Relaxed structures: GaN

Biaxial strain was applied to GaN in the (110) plane. Positive strain is tensile. The atoms and the rest of the lattice relaxed, so that the only stress is the imposed one.

GaN (F-43m), relaxed in optB88-vdW (VASP):
{"group": "F-43m", "cell": {"a": 4.54}, "sites": [["Ga", "4a", 0, 0, 0], ["N", "4d", 0.25, 0.25, 0.75]]}

GaN (F-43m), relaxed in BEEF-vdW (VASP):
{"group": "F-43m", "cell": {"a": 4.564}, "sites": [["Ga", "4a", 0, 0, 0], ["N", "4c", 0.25, 0.25, 0.25]]}

GaN (F-43m), relaxed in LAK (VASP):
{"group": "F-43m", "cell": {"a": 4.551}, "sites": [["Ga", "4a", 0, 0, 0], ["N", "4d", 0.25, 0.25, 0.75]]}

GaN (F-43m), +1% biaxial strain in the (110) plane, relaxed in r2SCAN (VASP):
{"group": "Imm2", "cell": {"a": 3.17, "b": 3.218, "c": 4.551}, "sites": [["Ga", "2a", 0, 0, 0.999], ["N", "2b", 0, 0.5, 0.751]]}

GaN (F-43m), +1% biaxial strain in the (110) plane, relaxed in PBEsol (Quantum ESPRESSO):
{"group": "Imm2", "cell": {"a": 3.164, "b": 3.213, "c": 4.544}, "sites": [["Ga", "2a", 0, 0, 0.9989], ["N", "2b", 0, 0.5, 0.7511]]}

GaN (F-43m), +1% biaxial strain in the (110) plane, relaxed in optB88-vdW (VASP):
{"group": "Imm2", "cell": {"a": 3.194, "b": 3.242, "c": 4.585}, "sites": [["Ga", "2a", 0, 0, 0.999], ["N", "2b", 0, 0.5, 0.751]]}

GaN (F-43m), +1% biaxial strain in the (110) plane, relaxed in BEEF-vdW (VASP):
{"group": "Imm2", "cell": {"a": 3.212, "b": 3.259, "c": 4.61}, "sites": [["Ga", "2a", 0, 0, 0.9991], ["N", "2b", 0, 0.5, 0.7509]]}

GaN (F-43m), +1% biaxial strain in the (110) plane, relaxed in LAK (VASP):
{"group": "Imm2", "cell": {"a": 3.203, "b": 3.25, "c": 4.596}, "sites": [["Ga", "2a", 0, 0, 0.001], ["N", "2b", 0, 0.5, 0.249]]}

GaN (F-43m), +2% biaxial strain in the (110) plane, relaxed in r2SCAN (VASP):
{"group": "Imm2", "cell": {"a": 3.155, "b": 3.25, "c": 4.596}, "sites": [["Ga", "2a", 0, 0, 0.0019], ["N", "2b", 0, 0.5, 0.2481]]}

GaN (F-43m), +2% biaxial strain in the (110) plane, relaxed in PBEsol (Quantum ESPRESSO):
{"group": "Imm2", "cell": {"a": 3.148, "b": 3.245, "c": 4.589}, "sites": [["Ga", "2a", 0, 0, 0.998], ["N", "2b", 0, 0.5, 0.752]]}

GaN (F-43m), +2% biaxial strain in the (110) plane, relaxed in optB88-vdW (VASP):
{"group": "Imm2", "cell": {"a": 3.179, "b": 3.274, "c": 4.631}, "sites": [["Ga", "2a", 0, 0, 0.9982], ["N", "2b", 0, 0.5, 0.7518]]}

GaN (F-43m), +2% biaxial strain in the (110) plane, relaxed in BEEF-vdW (VASP):
{"group": "Imm2", "cell": {"a": 3.198, "b": 3.292, "c": 4.655}, "sites": [["Ga", "2a", 0, 0, 0.0016], ["N", "2b", 0, 0.5, 0.2484]]}

GaN (F-43m), +2% biaxial strain in the (110) plane, relaxed in LAK (VASP):
{"group": "Imm2", "cell": {"a": 3.19, "b": 3.282, "c": 4.642}, "sites": [["Ga", "2a", 0, 0, 0.9986], ["N", "2b", 0, 0.5, 0.7514]]}

GaN (F-43m), +3% biaxial strain in the (110) plane, relaxed in r2SCAN (VASP):
{"group": "Imm2", "cell": {"a": 3.141, "b": 3.282, "c": 4.641}, "sites": [["Ga", "2a", 0, 0, 0.9975], ["N", "2b", 0, 0.5, 0.7525]]}

GaN (F-43m), +3% biaxial strain in the (110) plane, relaxed in PBEsol (Quantum ESPRESSO):
{"group": "Imm2", "cell": {"a": 3.134, "b": 3.277, "c": 4.634}, "sites": [["Ga", "2a", 0, 0, 0.9973], ["N", "2b", 0, 0.5, 0.7527]]}

GaN (F-43m), +3% biaxial strain in the (110) plane, relaxed in optB88-vdW (VASP):
{"group": "Imm2", "cell": {"a": 3.166, "b": 3.307, "c": 4.676}, "sites": [["Ga", "2a", 0, 0, 0.0025], ["N", "2b", 0, 0.5, 0.2475]]}

GaN (F-43m), +3% biaxial strain in the (110) plane, relaxed in BEEF-vdW (VASP):
{"group": "Imm2", "cell": {"a": 3.185, "b": 3.324, "c": 4.701}, "sites": [["Ga", "2a", 0, 0, 0.9978], ["N", "2b", 0, 0.5, 0.7522]]}

GaN (F-43m), +3% biaxial strain in the (110) plane, relaxed in LAK (VASP):
{"group": "Imm2", "cell": {"a": 3.176, "b": 3.315, "c": 4.688}, "sites": [["Ga", "2a", 0, 0, 0.9979], ["N", "2b", 0, 0.5, 0.7521]]}

GaN (F-43m), +3% biaxial strain in the (110) plane, other dimensions held, relaxed in r2SCAN (VASP):
{"group": "Imm2", "cell": {"a": 3.186, "b": 3.282, "c": 4.641}, "sites": [["Ga", "2a", 0, 0, 0.9984], ["N", "2b", 0, 0.5, 0.7516]]}

GaN (F-43m), +3% biaxial strain in the (110) plane, other dimensions held, relaxed in PBEsol (Quantum ESPRESSO):
{"group": "Imm2", "cell": {"a": 3.182, "b": 3.277, "c": 4.634}, "sites": [["Ga", "2a", 0, 0, 0.9983], ["N", "2b", 0, 0.5, 0.7517]]}

GaN (F-43m), +3% biaxial strain in the (110) plane, other dimensions held, relaxed in optB88-vdW (VASP):
{"group": "Imm2", "cell": {"a": 3.21, "b": 3.307, "c": 4.676}, "sites": [["Ga", "2a", 0, 0, 0.0015], ["N", "2b", 0, 0.5, 0.2485]]}

GaN (F-43m), +3% biaxial strain in the (110) plane, other dimensions held, relaxed in BEEF-vdW (VASP):
{"group": "Imm2", "cell": {"a": 3.227, "b": 3.324, "c": 4.701}, "sites": [["Ga", "2a", 0, 0, 0.9986], ["N", "2b", 0, 0.5, 0.7514]]}

GaN (F-43m), +3% biaxial strain in the (110) plane, other dimensions held, relaxed in LAK (VASP):
{"group": "Imm2", "cell": {"a": 3.218, "b": 3.315, "c": 4.688}, "sites": [["Ga", "2a", 0, 0, 0.9986], ["N", "2b", 0, 0.5, 0.7514]]}
